Relaxed structures: Sr3Pd4Sn7

One point defect at a time was put into Sr3Pd4Sn7: Sn vacancy (12-fold site); Sn vacancy (5-fold site). The perfect cell has 28 atoms. Its lattice was held, and the atoms relaxed.

A neutral Sn vacancy (12-fold site) in Sr3Pd4Sn7 (P-1), 28-atom cell, relaxed in r2SCAN:
27
Lattice="-8.6323 2.3186 -0.0071 -2.647 2.3158 -8.4318 0.005 -9.2559 0.0004" pbc="T T T"
Sn -8.42 -2.414 -8.13
Sn -8.383 2.407 -8.05
Pd -5.7 -2.324 -7.461
Pd -5.701 2.359 -7.126
Sn -4.303 -4.471 -6.108
Sn -4.344 -0.153 -6.065
Pd -10.184 -2.329 -6.045
Pd -10.239 2.338 -6.011
Sr -7.667 -0.041 -5.817
Sr -7.63 -4.563 -5.737
Sn -2.395 -6.933 -4.867
Sn -2.347 -2.327 -4.875
Sn -5.64 2.317 -4.219
Sn -8.927 -2.295 -3.564
Sn -8.879 2.311 -3.571
Sr -3.644 -0.059 -2.701
Sr -3.608 -4.581 -2.621
Pd -1.035 -6.96 -2.428
Sn -6.93 -4.468 -2.374
Pd -1.091 -2.293 -2.393
Sn -6.971 -0.151 -2.33
Pd -5.573 -6.98 -1.312
Pd -5.574 -2.298 -0.978
Sn -2.891 -7.029 -0.388
Sn -2.854 -2.208 -0.308
Sr 0.003 -4.628 0
Sr 0 0 0

A neutral Sn vacancy (12-fold site) in Sr3Pd4Sn7 (P-1), 28-atom cell, relaxed in PBEsol:
27
Lattice="-8.5418 2.2957 -0.0318 -2.6428 2.2954 -8.3563 0.0022 -9.1745 0.0012" pbc="T T T"
Sn -8.335 -2.401 -8.076
Sn -8.289 2.389 -7.998
Pd -5.655 -2.303 -7.371
Pd -5.64 2.337 -7.036
Sn -4.292 -4.416 -6.034
Pd -10.099 -2.308 -6.032
Sn -4.327 -0.168 -5.995
Pd -10.14 2.311 -5.992
Sr -7.616 -0.042 -5.797
Sr -7.587 -4.528 -5.708
Sn -2.4 -6.871 -4.821
Sn -2.337 -2.307 -4.814
Sn -5.592 2.296 -4.194
Sn -8.845 -2.277 -3.573
Sn -8.782 2.288 -3.566
Sr -3.596 -0.056 -2.679
Sr -3.567 -4.542 -2.59
Pd -1.042 -6.895 -2.395
Sn -6.856 -4.416 -2.392
Pd -1.083 -2.275 -2.355
Sn -6.891 -0.167 -2.353
Pd -5.543 -6.92 -1.351
Pd -5.528 -2.28 -1.016
Sn -2.893 -6.972 -0.389
Sn -2.847 -2.182 -0.311
Sr 0.001 -4.587 0.001
Sr 0 0 0

A neutral Sn vacancy (5-fold site) in Sr3Pd4Sn7 (P-1), 28-atom cell, relaxed in r2SCAN:
27
Lattice="-8.6323 2.3186 -0.0071 -2.647 2.3158 -8.4318 0.005 -9.2559 0.0004" pbc="T T T"
Sn -8.424 2.283 -8.063
Sn -8.377 -2.269 -8.036
Pd -5.734 -2.394 -7.072
Sn -4.489 0.007 -7.063
Pd -5.729 2.422 -7.069
Pd -10.46 2.337 -6.141
Sn -4.301 -4.6 -6.04
Pd -10.265 -2.326 -5.972
Sr -7.76 -4.641 -5.811
Sr -7.698 0.031 -5.803
Sn -2.497 -7.009 -4.759
Sn -2.467 -2.249 -4.849
Sn -5.516 -6.942 -4.19
Sn -5.621 -2.301 -4.213
Sn -9.022 2.373 -3.684
Sn -8.933 -2.373 -3.6
Pd -0.831 -2.311 -2.62
Pd -0.995 -6.957 -2.358
Sn -6.811 0.087 -2.376
Sn -6.878 -4.71 -2.346
Sr -3.461 -4.419 -2.313
Sr -3.453 -0.249 -2.224
Pd -5.763 -2.329 -1.264
Pd -5.506 -6.925 -1.164
Sn -2.829 -6.931 -0.289
Sr -8.54 -6.847 -0.01
Sr -8.553 -2.398 -0.017

A neutral Sn vacancy (5-fold site) in Sr3Pd4Sn7 (P-1), 28-atom cell, relaxed in PBEsol:
27
Lattice="-8.5418 2.2957 -0.0318 -2.6428 2.2954 -8.3563 0.0022 -9.1745 0.0012" pbc="T T T"
Sn -8.291 -2.258 -7.987
Sn -8.321 2.267 -8.002
Pd -5.685 -2.379 -7.012
Pd -5.684 2.402 -7.005
Sn -4.426 0.005 -6.901
Pd -10.316 2.318 -6.104
Sn -4.275 -4.567 -5.983
Pd -10.157 -2.309 -5.962
Sr -7.693 -4.595 -5.775
Sr -7.635 0.02 -5.782
Sn -2.442 -2.234 -4.815
Sn -2.479 -6.94 -4.723
Sn -5.493 -6.907 -4.166
Sn -5.583 -2.265 -4.186
Sn -8.893 2.338 -3.669
Sn -8.833 -2.34 -3.594
Pd -0.882 -2.289 -2.549
Sn -6.834 -4.657 -2.351
Sn -6.785 0.07 -2.361
Pd -1.02 -6.896 -2.335
Sr -3.445 -4.385 -2.33
Sr -3.434 -0.233 -2.258
Pd -5.699 -2.306 -1.269
Pd -5.478 -6.868 -1.215
Sn -2.847 -6.873 -0.307
Sr -8.466 -6.788 -0.034
Sr -8.476 -2.382 -0.044
